Orthorhombic Hf3ZrTi2Ag6 from first principles

Hf3ZrTi2Ag6 was derived from HfZrAg2 (P4mm) by replacing 66.7% of the Zr by Ti in an ordered pattern.

Method
We optimised the atoms and lattice with plane-wave r2SCAN, keeping the symmetry. For comparison we relaxed it with the hybrid HSE06, PBEsol and the machine-learned potential PET-OMat-S.

Computing times, on virtual CPUs of a shared AMD EPYC server
Method | k-points | One run
r2SCAN | 6×5×6 | 2.4 min on 1 CPU
PBEsol | 6×5×6 | 1.9 min on 1 CPU
HSE06 | 6×5×6 | 93 s on 12 CPUs
PET-OMat-S | n/a | under 1 s on 1 CPU
One run is the wall time to compute the 12-atom cell from scratch, at fixed geometry with those k-points, plus any analysis of its bands, orbitals and charges, which differs between methods.

HSE06 tends to make a metal's bands too wide and its moments too large, so a GGA is often nearer to measurement. The density of states is a broadened average over interpolated bands, and can be 20% or more from the value at the Fermi level itself.

Structure
data_Hf3ZrTi2Ag6
_symmetry_space_group_name_H-M 'Cmm2'
_symmetry_Int_Tables_number 35
_cell_length_a 4.786
_cell_length_b 14.387
_cell_length_c 6.494
_cell_angle_alpha 90
_cell_angle_beta 90
_cell_angle_gamma 90
loop_
_atom_site_label
_atom_site_fract_x
_atom_site_fract_y
_atom_site_fract_z
Ti1 0 0.1672 0.2817
Zr1 0 0.5 0.2919
Ag1 0 0.3289 0.5196
Ag2 0 0 0.5254
Ag3 0 0.1652 0.7562
Ag4 0 0.5 0.7624
Hf1 0 0.331 0.0101
Hf2 0 0 0.0085

Properties
Property | r2SCAN | HSE06 | PBEsol | PET-OMat-S
Formation energy (eV/atom) | −0.077 | −0.062 | −0.113 | −0.096
Volume per atom (Å³) | 18.63 | 18.80 | 18.14 | 18.96
Bulk modulus (GPa) | 124 | n/a | 130 | 109
Density of states within 0.4 eV of E_F (states/eV per atom) | 0.53 | 0.44 | 0.56 | n/a
Shear modulus (GPa) | 54 | n/a | 57 | 47
Debye temperature from elasticity (K) | 288 | n/a | 297 | 270

It has no band gap in r2SCAN. It has none in HSE06 either.

Stability
At 0 K, PBEsol finds no imaginary vibration at the zone centre. Its r2SCAN energy of mixing from HfZrAg2 and HfTiAg2 in the P4mm structure is +8 meV/atom.